Relaxed structures: In2Ga2BAs5

One point defect at a time was put into In2Ga2BAs5: In-on-As antisite (site 1 of 5); As vacancy (site 5 of 5); In interstitial. The perfect cell has 50 atoms. Its lattice was held, and the atoms relaxed.

A neutral In-on-As antisite (site 1 of 5) in In2Ga2BAs5 (Cm), 50-atom cell, spin-polarized, relaxed in r2SCAN:
50
Lattice="4.7688 0 -8.6013 6.6227 -9.9577 0.037 -6.6227 -9.9577 -0.037" pbc="T T T"
Ga 4.704 -15.944 -8.491
Ga 4.704 -7.955 -8.491
Ga 4.714 -3.964 -8.494
Ga 4.714 -0.019 -8.494
Ga 4.644 -11.949 -8.412
As -1.336 -11.949 -7.156
As 5.177 -17.932 -7.117
As 5.192 -13.977 -7.061
As 5.192 -9.922 -7.061
As 5.177 -5.966 -7.117
In 1.149 -15.945 -6.764
In 1.149 -7.953 -6.764
In 1.26 -11.949 -6.726
In 7.814 -9.972 -6.695
In 1.191 -3.968 -6.732
As 2.126 -17.922 -5.362
As 2.126 -5.977 -5.362
As 2.237 -1.992 -5.38
As 2.129 -13.993 -5.342
B -2.313 -11.949 -5.326
As 2.129 -9.905 -5.342
B -2.397 -8.03 -5.289
B 4.226 -5.911 -5.252
B 4.191 -14.225 -5.241
B 4.191 -9.674 -5.241
In 4.828 -11.949 -4.377
As 4.815 -16.037 -4.27
As -1.783 -9.978 -4.316
As 4.815 -7.861 -4.27
As 4.84 -3.962 -4.279
Ga 0.551 -5.967 -3.455
Ga 0.644 -1.992 -3.532
Ga 0.544 -13.95 -3.429
Ga 0.544 -9.948 -3.429
Ga 7.174 -7.973 -3.418
As 1.008 -15.945 -2.091
As 7.626 -9.962 -2.068
As 1.008 -7.954 -2.091
As 1.003 -3.979 -2.105
As 0.923 -11.949 -2.045
In -3.017 -9.943 -1.988
In 3.605 -3.998 -1.951
In 3.617 -15.924 -1.923
In 3.518 -11.949 -1.937
In 3.617 -7.975 -1.923
As -2.433 -11.949 -0.469
As -2.398 -15.929 -0.446
As 4.221 -9.973 -0.405
As -2.398 -7.97 -0.446
As -2.401 -3.967 -0.442

A neutral In-on-As antisite (site 1 of 5) in In2Ga2BAs5 (Cm), 50-atom cell, spin-polarized, relaxed in PBEsol:
50
Lattice="4.7516 0 -8.5786 6.5947 -9.9124 0.0347 -6.5947 -9.9124 -0.0347" pbc="T T T"
Ga 4.688 -15.868 -8.472
Ga -1.899 -9.927 -8.489
Ga 4.688 -7.922 -8.472
Ga 4.696 -3.951 -8.455
Ga 4.636 -11.895 -8.386
As 5.155 -17.844 -7.087
As -1.333 -11.895 -7.12
As 5.155 -5.946 -7.087
As 5.174 -13.917 -7.047
As 5.174 -9.873 -7.047
In 1.145 -15.871 -6.743
In 1.26 -11.895 -6.715
In 7.779 -9.927 -6.668
In 1.145 -7.919 -6.743
In 1.184 -3.95 -6.703
As 2.129 -17.838 -5.342
As 2.132 -13.924 -5.328
B -2.299 -11.895 -5.293
As 2.132 -9.866 -5.328
B -2.379 -7.992 -5.267
As 2.129 -5.952 -5.342
As 2.222 -1.982 -5.344
B 4.187 -14.147 -5.233
B 4.187 -9.643 -5.233
B 4.216 -5.885 -5.232
In 4.787 -11.895 -4.4
As 4.796 -15.964 -4.274
As -1.777 -9.937 -4.316
As 4.796 -7.826 -4.274
As 4.818 -3.941 -4.282
Ga 0.615 -1.982 -3.496
Ga 0.545 -13.88 -3.423
Ga 0.545 -9.91 -3.423
Ga 7.143 -7.935 -3.414
Ga 0.548 -5.942 -3.449
As 1.004 -15.87 -2.088
As 7.584 -9.913 -2.054
As 1.004 -7.92 -2.088
As 0.989 -3.964 -2.089
As 0.933 -11.895 -2.034
In 3.532 -11.895 -1.951
In -3.007 -9.893 -1.996
In 3.588 -3.985 -1.961
In 3.605 -15.842 -1.932
In 3.605 -7.948 -1.932
As -2.423 -11.895 -0.48
As 4.197 -13.858 -0.396
As 4.197 -9.932 -0.396
As -2.396 -7.928 -0.449
As 4.198 -5.949 -0.414

A neutral As vacancy (site 5 of 5) in In2Ga2BAs5 (Cm), 50-atom cell, relaxed in r2SCAN:
49
Lattice="4.7688 0 -8.6013 6.6227 -9.9577 0.037 -6.6227 -9.9577 -0.037" pbc="T T T"
Ga 4.67 -15.961 -8.471
Ga 4.715 -11.921 -8.501
Ga 4.715 -7.994 -8.501
Ga 4.67 -3.954 -8.471
Ga 10.999 -9.958 -8.253
As 5.403 -9.958 -7.173
As 5.182 -17.917 -7.052
As 5.189 -13.934 -7.123
In 8.244 -9.958 -7.052
As 5.189 -5.981 -7.123
As 5.182 -1.998 -7.052
In 1.191 -15.977 -6.777
In 1.203 -11.935 -6.765
In 1.203 -7.98 -6.765
In 1.191 -3.939 -6.777
As 2.117 -17.964 -5.36
As 2.121 -13.963 -5.393
As 2.186 -9.958 -5.391
As 2.121 -5.952 -5.393
As 2.117 -1.951 -5.36
B 4.219 -13.95 -5.264
B 4.346 -9.958 -5.312
B 4.219 -5.965 -5.264
B 4.202 -17.885 -5.204
B 4.202 -2.03 -5.204
As 4.828 -11.913 -4.275
As 4.828 -8.002 -4.275
As 4.829 -15.904 -4.237
As -1.856 -9.958 -4.247
As 4.829 -4.011 -4.237
Ga 0.578 -13.955 -3.451
Ga 0.512 -9.958 -3.458
Ga 0.578 -5.96 -3.451
Ga 7.147 -11.912 -3.402
Ga 7.147 -8.003 -3.402
As 1.009 -15.945 -2.085
As 1.034 -11.937 -2.107
As 1.034 -7.978 -2.107
As 1.009 -3.971 -2.085
In 3.617 -15.758 -1.897
In 3.64 -11.438 -1.897
In -3.134 -9.958 -1.897
As 7.425 -9.958 -1.915
In 3.64 -8.477 -1.897
In 3.617 -4.158 -1.897
As 4.201 -13.631 -0.474
As -2.406 -12.023 -0.483
As -2.406 -7.893 -0.483
As 4.201 -6.285 -0.474

A neutral As vacancy (site 5 of 5) in In2Ga2BAs5 (Cm), 50-atom cell, relaxed in PBEsol:
49
Lattice="4.7516 0 -8.5786 6.5947 -9.9124 0.0347 -6.5947 -9.9124 -0.0347" pbc="T T T"
Ga 4.702 -11.863 -8.476
Ga 4.702 -7.962 -8.476
Ga 4.657 -15.891 -8.437
Ga 4.657 -3.934 -8.437
Ga 10.886 -9.912 -8.236
As 5.172 -13.868 -7.095
As 5.397 -9.912 -7.142
In 8.217 -9.912 -7.057
As 5.172 -5.957 -7.095
As 5.158 -17.849 -7.027
As 5.158 -1.976 -7.027
In 1.192 -15.912 -6.755
In 1.192 -3.913 -6.755
In 1.195 -11.878 -6.749
In 1.195 -7.947 -6.749
As 2.123 -13.9 -5.377
As 2.197 -9.912 -5.37
As 2.123 -5.925 -5.377
As 2.117 -17.896 -5.337
B 4.335 -9.912 -5.299
As 2.117 -1.928 -5.337
B 4.19 -17.806 -5.183
B 4.21 -13.88 -5.244
B 4.21 -5.945 -5.244
B 4.19 -2.019 -5.183
As 4.804 -11.871 -4.281
As 4.804 -7.954 -4.281
As 4.808 -15.834 -4.242
As -1.854 -9.912 -4.244
As 4.808 -3.991 -4.242
Ga 0.574 -13.892 -3.445
Ga 7.113 -11.859 -3.397
Ga 0.512 -9.912 -3.449
Ga 7.113 -7.966 -3.397
Ga 0.574 -5.933 -3.445
As 1.005 -15.874 -2.072
As 1.041 -11.885 -2.096
As 1.041 -7.94 -2.096
As 1.005 -3.951 -2.072
In 3.606 -15.675 -1.902
In 3.641 -11.368 -1.902
In -3.141 -9.912 -1.901
As 7.366 -9.912 -1.901
In 3.641 -8.457 -1.902
In 3.606 -4.15 -1.902
As 4.183 -13.554 -0.475
As -2.4 -11.97 -0.487
As -2.4 -7.855 -0.487
As 4.183 -6.271 -0.475

A neutral In interstitial in In2Ga2BAs5 (Cm), 50-atom cell, spin-polarized, relaxed in r2SCAN:
51
Lattice="4.7688 0 -8.6013 6.6227 -9.9577 0.037 -6.6227 -9.9577 -0.037" pbc="T T T"
Ga 4.656 -15.937 -8.456
Ga 4.653 -3.89 -8.488
Ga 4.731 -11.948 -8.421
Ga -1.881 -9.883 -8.445
Ga 4.607 -7.874 -8.335
As 5.171 -13.967 -7.092
As 5.162 -9.961 -7.061
As 5.149 -5.786 -7.055
As 5.165 -1.907 -7.073
As 5.258 -17.866 -7.041
In 7.748 -13.835 -6.701
In 1.14 -11.904 -6.713
In 1.11 -15.84 -6.632
In 7.746 -9.934 -6.623
In 1.265 -7.9 -6.636
As 2.132 -17.88 -5.356
As 2.119 -13.887 -5.308
As 2.138 -9.974 -5.301
As 2.099 -5.795 -5.31
B 4.151 -5.255 -5.31
As 2.106 -1.919 -5.301
B 4.242 -17.864 -5.203
B 4.226 -14.076 -5.217
B -2.409 -11.675 -5.242
B 4.228 -10.309 -5.231
As -1.852 -13.496 -4.297
As 4.814 -12.213 -4.285
As -1.797 -9.812 -4.272
As 4.791 -15.959 -4.224
In 4.802 -6.694 -3.772
As 5.061 -9.255 -3.671
Ga 0.76 -18.187 -3.365
Ga 0.517 -13.824 -3.447
Ga 7.171 -11.948 -3.372
Ga 0.55 -9.923 -3.398
Ga 0.526 -5.928 -3.39
As 0.808 -15.96 -2.16
As 0.99 -3.953 -2.05
As 1.015 -11.905 -2.029
As -5.428 -10.088 -1.951
As 0.908 -7.929 -1.994
In 3.479 -15.901 -1.934
In 3.633 -11.92 -1.937
In -2.846 -9.974 -1.859
In 3.595 -3.953 -1.903
In 3.468 -8.038 -1.63
As 4.158 -13.926 -0.406
As -2.355 -11.983 -0.368
As -2.469 -7.891 -0.401
As -2.472 -15.884 -0.327
As 4.236 -10.034 -0.259

A neutral In interstitial in In2Ga2BAs5 (Cm), 50-atom cell, spin-polarized, relaxed in PBEsol:
51
Lattice="4.7516 0 -8.5786 6.5947 -9.9124 0.0347 -6.5947 -9.9124 -0.0347" pbc="T T T"
Ga 4.61 -3.875 -8.463
Ga 4.632 -15.864 -8.434
Ga 4.722 -11.888 -8.378
Ga -1.877 -9.823 -8.419
Ga 4.586 -7.832 -8.29
As 5.152 -13.909 -7.063
As 5.12 -1.898 -7.053
As 5.252 -17.776 -7.018
As 5.124 -9.907 -7.011
As 5.12 -5.756 -7.018
In 1.115 -11.839 -6.696
In 1.127 -3.891 -6.695
In 1.105 -15.766 -6.643
In 7.702 -9.897 -6.604
In 1.274 -7.859 -6.611
As 2.148 -17.794 -5.374
As 2.116 -13.821 -5.308
As 2.124 -9.929 -5.274
As 2.127 -5.788 -5.257
B 4.15 -5.239 -5.259
As 2.096 -1.918 -5.281
B 4.236 -17.78 -5.199
B 4.199 -14.03 -5.212
B -2.411 -11.611 -5.229
B 4.188 -10.263 -5.194
As -1.839 -13.419 -4.284
As 4.778 -12.171 -4.29
As -1.796 -9.76 -4.28
As 4.77 -15.889 -4.234
In 4.953 -6.67 -3.754
As 5.079 -9.297 -3.602
Ga 0.818 -18.097 -3.373
Ga 0.521 -13.744 -3.447
Ga 7.116 -11.859 -3.368
Ga 0.532 -9.875 -3.385
Ga 0.519 -5.89 -3.371
As 0.777 -15.872 -2.16
In 3.455 -15.83 -1.958
As 1.01 -11.841 -2.011
As 0.877 -7.888 -1.978
As 0.968 -3.91 -2.041
In 3.62 -11.86 -1.941
As -5.384 -10.034 -1.93
In -2.801 -9.935 -1.855
In 3.57 -3.927 -1.917
In 3.438 -8.028 -1.71
As 4.105 -13.868 -0.407
As -2.347 -11.941 -0.357
As -2.467 -7.846 -0.406
As 4.203 -9.977 -0.263
As 4.121 -5.926 -0.347
